Crystal record: Sr3ZnO4 (Pm-3m)

Sr3ZnO4 was modelled from Mg3CdO4 (Pm-3m) by replacing Cd by Zn, then replacing Mg by Sr.

We optimised the atoms and lattice with plane-wave PBEsol in VASP, keeping the symmetry. We then ran the hybrid HSE06 (VASP) and r2SCAN (GPAW) on the result. For comparison we relaxed it with the machine-learned potential MACE-MPA-0+D3(BJ).

Computing times, on virtual CPUs of a shared Intel Xeon server
Method | k-points | One run
PBEsol (VASP) | 6×6×6 | not given
r2SCAN (GPAW) | 6×6×6 | 6.8 min on 2 CPUs
HSE06 (VASP) | 3×3×3 | not given
MACE-MPA-0+D3(BJ) | n/a | under 1 s on 1 CPU
One run is the wall time to compute the 8-atom cell from scratch, at fixed geometry with those k-points, plus any analysis of its bands, orbitals and charges, which differs between methods.

A machine-learned potential finds that this structure, once disturbed, distorts and gains at least 136 meV per atom.

Band gap (eV): PBEsol gives 0.00, HSE06 gives 1.38, r2SCAN gives 0.44
Formation energy (eV/atom): PBEsol gives −2.294, MACE-MPA-0+D3(BJ) gives −2.472
Volume per atom (Å³): PBEsol gives 15.44, MACE-MPA-0+D3(BJ) gives 15.62
Bulk modulus (GPa): PBEsol gives 101, MACE-MPA-0+D3(BJ) gives 99
Shear modulus (GPa): PBEsol gives 60, MACE-MPA-0+D3(BJ) gives 65
Debye temperature from elasticity (K): PBEsol gives 449, MACE-MPA-0+D3(BJ) gives 465

It has no band gap in PBEsol.

At 0 K, PBEsol finds it unstable, with imaginary vibration at the zone centre (down to 258i cm⁻¹).

data_Sr3ZnO4
_symmetry_space_group_name_H-M 'Pm-3m'
_symmetry_Int_Tables_number 221
_cell_length_a 4.981
_cell_length_b 4.981
_cell_length_c 4.981
_cell_angle_alpha 90
_cell_angle_beta 90
_cell_angle_gamma 90
loop_
_atom_site_label
_atom_site_fract_x
_atom_site_fract_y
_atom_site_fract_z
O1 0 0 0.5
O2 0.5 0.5 0.5
Sr1 0 0.5 0.5
Zn1 0 0 0

Sr has 6 O at 2.49 Å; Zn has 6 O at 2.49 Å.